Relaxed structures: CoFe

In CoFe, every Fe atom was replaced by Al or Ni. Each began in the structure of CoFe, and the atoms and the lattice relaxed within its symmetry.

CoFe (Pm-3m), spin-polarized, relaxed in AM05 (SIESTA):
{"group": "Pm-3m", "cell": {"a": 2.803}, "sites": [["Co", "1b", 0.5, 0.5, 0.5], ["Fe", "1a", 0, 0, 0]]}

CoNi (Pm-3m), spin-polarized, unstable to distortion according to a learned potential, relaxed in r2SCAN+rVV10 (VASP):
{"group": "Pm-3m", "cell": {"a": 2.789}, "sites": [["Co", "1b", 0.5, 0.5, 0.5], ["Ni", "1a", 0, 0, 0]]}

CoNi (Pm-3m), spin-polarized, unstable to distortion according to a learned potential, relaxed in AM05 (SIESTA):
{"group": "Pm-3m", "cell": {"a": 2.766}, "sites": [["Co", "1b", 0.5, 0.5, 0.5], ["Ni", "1a", 0, 0, 0]]}

CoAl (Pm-3m), held on the lattice of CoFe, spin-polarized, relaxed in PBEsol (VASP):
{"group": "Pm-3m", "cell": {"a": 2.799}, "sites": [["Al", "1a", 0, 0, 0], ["Co", "1b", 0.5, 0.5, 0.5]]}

CoAl (Pm-3m), held on the lattice of CoFe, spin-polarized, relaxed in r2SCAN+rVV10 (VASP):
{"group": "Pm-3m", "cell": {"a": 2.828}, "sites": [["Al", "1a", 0, 0, 0], ["Co", "1b", 0.5, 0.5, 0.5]]}

CoAl (Pm-3m), held on the lattice of CoFe, spin-polarized, relaxed in AM05 (SIESTA):
{"group": "Pm-3m", "cell": {"a": 2.802}, "sites": [["Al", "1a", 0, 0, 0], ["Co", "1b", 0.5, 0.5, 0.5]]}
